Computed properties of As4SeS (P-3m1)

As4SeS was built from Bi4SeS (P-3m1; itself made from Bi2Se by substitution) by replacing Bi by As.

Structure relaxed by rev-vdW-DF2 in the program Quantum ESPRESSO.

Computing times, on virtual CPUs of a shared server
Method | k-points | One run
rev-vdW-DF2 (Quantum ESPRESSO) | 10×10×2 | 1.8 min on 8 CPUs
r2SCAN+rVV10 (VASP) | 10×10×2 | not given
One run is the wall time to compute the 12-atom cell from scratch, at fixed geometry with those k-points, plus any analysis of its bands, orbitals and charges, which differs between methods.

The density of states is a broadened average over interpolated bands, and can be 20% or more from the value at the Fermi level itself. The formation energy's elemental references include the S8 molecule.

data_As4SeS
_symmetry_space_group_name_H-M 'P-3m1'
_symmetry_Int_Tables_number 164
_cell_length_a 3.706
_cell_length_b 3.706
_cell_length_c 21.839
_cell_angle_alpha 90
_cell_angle_beta 90
_cell_angle_gamma 120
loop_
_atom_site_label
_atom_site_fract_x
_atom_site_fract_y
_atom_site_fract_z
S1 0 0 0.3689
Se1 0.3333 0.6667 0.2278
As1 0.3333 0.6667 0.469
As2 0.6667 0.3333 0.3014
As3 0.6667 0.3333 0.0559
As4 0 0 0.1183

Method | Formation energy (eV/atom) | Volume per atom (Å³) | Density of states within 0.4 eV of E_F (states/eV per atom)
rev-vdW-DF2 | −0.048 | 21.65 | 0.38

It has no band gap in rev-vdW-DF2, and the states at the Fermi level are mainly As p, S p and Se p.